Relaxed structures: Bi3Sb5

One point defect at a time was put into Bi3Sb5: Bi vacancy; Sb-on-Bi antisite. The perfect cell has 32 atoms. Its lattice was held, and the atoms relaxed.

Bi3Sb5 (R3m), relaxed in WC (SIESTA):
{"group": "R3m", "cell": {"a": 8.848, "c": 11.374}, "sites": [["Bi", "9b", 0.1669, 0.3339, 0.5682], ["Sb", "3a", 0, 0, 0.2358], ["Sb", "3a", 0, 0, 0.7619], ["Sb", "9b", 0.0086, 0.5043, 0.7659]]}

A neutral Bi vacancy in Bi3Sb5 (R3m), 32-atom cell, relaxed in PBE (VASP):
31
Lattice="0 -10.3072 3.9292 -8.9263 5.1536 3.9292 -8.9263 -5.1536 -3.9292" pbc="T T T"
Bi -8.806 -7.75 -2.765
Bi -6.618 -3.96 -2.765
Sb -11.124 -3.885 -2.711
Sb -8.916 -5.16 -1.229
Sb -11.054 -8.883 -1.042
Sb -6.761 -1.446 -1.042
Bi -11.087 -6.499 1.105
Bi -8.842 -2.61 1.105
Bi -8.877 -10.444 1.184
Bi -13.338 -10.297 1.206
Bi -4.427 -10.217 1.236
Sb -6.65 -6.468 1.246
Bi -2.292 -6.518 1.236
Bi -4.32 -2.551 1.184
Bi -6.678 1.239 1.206
Sb -15.53 -6.448 1.252
Sb -11.108 1.213 1.252
Sb -12.691 -2.98 2.269
Sb -8.879 -7.783 2.691
Sb -6.626 -3.88 2.691
Sb -11.134 -11.666 2.772
Sb -13.35 -7.702 2.774
Sb -15.462 -3.887 2.781
Sb -13.291 -0.127 2.781
Sb -8.931 -0.049 2.774
Sb -4.39 0.015 2.772
Sb -4.532 -7.691 2.891
Bi -8.824 -5.213 5.039
Sb -11.11 -6.503 6.627
Sb -8.85 -2.587 6.627
Sb -6.684 -6.448 6.678

A neutral Bi vacancy in Bi3Sb5 (R3m), 32-atom cell, relaxed in WC (SIESTA):
31
Lattice="0 -10.2164 3.7915 -8.8477 5.1082 3.7915 -8.8477 -5.1082 -3.7915" pbc="T T T"
Bi -8.763 -7.718 -2.713
Sb -11.02 -3.854 -2.661
Bi -6.545 -3.877 -2.713
Sb -8.812 -5.129 -1.186
Sb -10.979 -8.745 -0.921
Sb -6.764 -1.444 -0.921
Bi -8.813 -10.376 1.111
Bi -4.268 -2.505 1.111
Bi -13.223 -10.23 1.151
Bi -4.469 -10.205 1.188
Sb -15.384 -6.406 1.161
Sb -6.572 -6.422 1.165
Bi -2.244 -6.352 1.188
Bi -10.926 -6.278 1.154
Bi -8.874 -2.723 1.154
Sb -10.992 1.201 1.161
Bi -6.6 1.241 1.151
Sb -12.564 -2.962 2.014
Sb -8.786 -7.75 2.634
Sb -6.529 -3.841 2.634
Sb -11.048 -11.58 2.739
Sb -13.191 -7.637 2.706
Sb -15.316 -3.829 2.654
Sb -13.19 -0.146 2.654
Sb -8.83 -0.082 2.706
Sb -4.343 0.033 2.739
Sb -4.446 -7.649 2.781
Bi -8.758 -5.16 4.794
Sb -11.016 -6.433 6.404
Sb -8.785 -2.568 6.404
Sb -6.657 -6.373 6.494

A neutral Sb-on-Bi antisite in Bi3Sb5 (R3m), 32-atom cell, relaxed in PBE (VASP):
32
Lattice="0 -10.3072 3.9292 -8.9263 5.1536 3.9292 -8.9263 -5.1536 -3.9292" pbc="T T T"
Bi -8.925 -7.727 -2.746
Sb -11.165 -3.861 -2.718
Bi -6.697 -3.869 -2.746
Sb -8.982 -5.122 -1.198
Bi -13.395 -10.314 1.194
Bi -8.93 -10.319 1.193
Bi -4.471 -10.316 1.194
Sb -15.606 -6.429 1.19
Bi -11.165 -6.429 1.185
Sb -6.697 -6.441 1.202
Bi -2.228 -6.431 1.194
Sb -13.384 -2.58 1.197
Bi -8.941 -2.577 1.185
Bi -4.455 -2.568 1.193
Sb -11.162 1.269 1.19
Bi -6.692 1.297 1.194
Sb -11.162 -11.658 2.748
Sb -13.443 -7.695 2.73
Sb -8.876 -7.697 2.727
Sb -4.518 -7.699 2.734
Sb -15.568 -3.894 2.698
Sb -6.699 -3.926 2.727
Sb -11.212 -3.834 2.739
Sb -13.338 -0.032 2.698
Sb -8.984 0.029 2.73
Sb -4.411 0.035 2.748
Sb -6.698 -11.605 2.772
Sb -2.225 -3.858 2.772
Bi -8.912 -5.162 5.122
Sb -11.158 -6.524 6.653
Sb -6.69 -6.445 6.715
Sb -8.856 -2.536 6.653

A neutral Sb-on-Bi antisite in Bi3Sb5 (R3m), 32-atom cell, relaxed in WC (SIESTA):
32
Lattice="0 -10.2164 3.7915 -8.8477 5.1082 3.7915 -8.8477 -5.1082 -3.7915" pbc="T T T"
Bi -8.842 -7.657 -2.672
Sb -11.068 -3.826 -2.673
Bi -6.637 -3.838 -2.672
Sb -8.906 -5.074 -1.127
Bi -13.271 -10.221 1.125
Bi -8.855 -10.226 1.125
Bi -4.428 -10.224 1.127
Sb -15.472 -6.373 1.106
Bi -11.064 -6.378 1.121
Sb -6.642 -6.381 1.112
Bi -2.207 -6.378 1.127
Sb -13.27 -2.555 1.124
Bi -8.856 -2.553 1.121
Bi -4.419 -2.543 1.125
Sb -11.065 1.261 1.106
Bi -6.632 1.279 1.125
Sb -15.432 -3.863 2.635
Sb -13.218 -0.029 2.635
Sb -11.066 -11.561 2.68
Sb -6.641 -11.502 2.706
Sb -13.326 -7.627 2.665
Sb -8.795 -7.629 2.662
Sb -4.483 -7.628 2.662
Sb -6.638 -3.894 2.662
Sb -11.111 -3.801 2.676
Sb -2.207 -3.823 2.706
Sb -8.906 0.03 2.665
Sb -4.369 0.039 2.68
Bi -8.838 -5.114 4.918
Sb -11.059 -6.467 6.451
Sb -6.625 -6.391 6.51
Sb -8.776 -2.514 6.451
